Computed properties of CuHg2ScSe4 (I-4)

This crystal was derived from CuHg2AlSe4 (I-4) by replacing Al by Sc.

How was it computed?
Structure relaxed by r2SCAN in our DFT code. Also run on that structure: G0W0@r2SCAN (VASP). Relaxed separately: PBEsol (our DFT code).

Computing times, on virtual CPUs of a shared AMD EPYC server
Method | k-points | One run
r2SCAN (our DFT code) | 6×6×6 | 1.9 min on 1 CPU
PBEsol (our DFT code) | 6×6×6 | 70 s on 1 CPU
r2SCAN+rVV10 (VASP) | 6×6×6 | not given
TASK (VASP) | 6×6×6 | not given
HSE06 (VASP) | 3×3×3 | not given
ωB97X (VASP) | 3×3×3 | not given
G0W0@r2SCAN (VASP) | 3×3×3 | not given
evGW@r2SCAN (VASP) | 2×2×2 | not given
One run is the wall time to compute the 8-atom cell from scratch, at fixed geometry with those k-points, plus any analysis of its bands, orbitals and charges, which differs between methods. Semilocal runs correct the energies, forces and stresses of HSE06 (VASP) and ωB97X (VASP) for a coarse k-mesh, and a single run's time leaves them out.

The G0W0@r2SCAN gap is rough, as its basis and k-mesh aren't fully converged. Spin-orbit coupling is left out of the properties listed below, though the crystal holds Hg.

What does the calculation predict?
Property | Method and value
Band gap (eV) | r2SCAN gives 0.83, G0W0@r2SCAN gives 1.01, PBEsol gives 0.60
Formation energy (eV/atom) | r2SCAN gives −0.697, PBEsol gives −0.567
Volume per atom (Å³) | r2SCAN gives 26.69, PBEsol gives 25.99
Bulk modulus (GPa) | PBEsol gives 58

In r2SCAN the gap is nearly direct; the valence edge is mainly Se p and Cu d. evGW@r2SCAN tends to overestimate gaps. The self-consistent evGW@r2SCAN in the program VASP gives a band gap of 1.19 eV. ωB97X typically makes a semiconductor's gap 4.2 eV too wide. The hybrid ωB97X in the program VASP disagrees on the band gap, giving 5.79 eV. The hybrid HSE06 in the program VASP disagrees on the band gap, giving 1.59 eV.

What is known of its stability?
At 0 K, r2SCAN finds no imaginary vibration at the zone centre.

Where are the atoms?
The crystal is tetragonal (I-4). Its primitive cell in extended XYZ format, in Å:
8
Lattice="-2.997 2.997 5.9435 2.997 -2.997 5.9435 2.997 2.997 -5.9435" pbc="T T T"
Sc 0 2.997 2.972
Cu 0 0 0
Se -1.571 1.659 4.528
Se 1.659 1.571 7.359
Se 4.568 1.338 -1.415
Se 1.338 1.426 1.415
Hg 0 0 5.943
Hg 2.997 0 2.972